Computed properties of Sr2SiMnO6 (P-3m1)

This crystal was modelled from Sr2PbMnO6 (P3m1; itself made from BaMnO3 by substitution) by replacing Pb by Si.

How was it computed?
Structure relaxed by PBEsol in a DFT program. Also run on that structure: the hybrid PBE0.

Computing times, on virtual CPUs of a shared Intel Xeon (Granite Rapids) server
Method | k-points | One run
PBEsol | 5×5×4 | 16 s on 1 CPU
PBE0 | 3×3×3 | 3 min on 1 CPU
One run is the wall time to compute the 10-atom cell from scratch, at fixed geometry with those k-points, plus any analysis of its bands, orbitals and charges, which differs between methods.

A machine-learned potential finds that this structure, once disturbed, distorts and gains at least 25 meV per atom. The formation energy's elemental references include antiferromagnetic fcc Mn. Bulk Sr2SiMnO6 was computed with parallel spins. At its relaxed geometry under PBEsol, the lower of two antiparallel starts ends about 20 meV per magnetic atom lower, so the moment, gap and stability given are not the ground state's.

What does the calculation predict?
Property | Method and value
Band gap (eV) | PBEsol gives 1.33, PBE0 gives 4.46
Formation energy (eV/atom) | PBEsol gives −2.604
Spin moment per atom (μB) | PBEsol gives 0.30, PBE0 gives 0.30
Volume per atom (Å³) | PBEsol gives 11.82

In PBEsol the valence edge is mainly O p; the conduction edge is mainly Mn d.

What is known of its stability?
At 0 K, PBEsol finds it unstable against strain.

Where are the atoms?
The crystal is trigonal (P-3m1). Its primitive cell in JSON:
{"lattice_angstrom": [[5.3898, 0.0, 0.0], [-2.6949, 4.6677, 0.0], [0.0, 0.0, 4.7003]], "species": ["O", "O", "O", "O", "O", "O", "Mn", "Sr", "Sr", "Si"], "fractional": [[0.1517, 0.8483, 0.7342], [0.1517, 0.3035, 0.7342], [0.6965, 0.8483, 0.7342], [0.8483, 0.1517, 0.2042], [0.8483, 0.6965, 0.2042], [0.3035, 0.1517, 0.2042], [0.0, 0.0, 0.4692], [0.6667, 0.3333, 0.7349], [0.3333, 0.6667, 0.2036], [0.0, 0.0, 0.9692]]}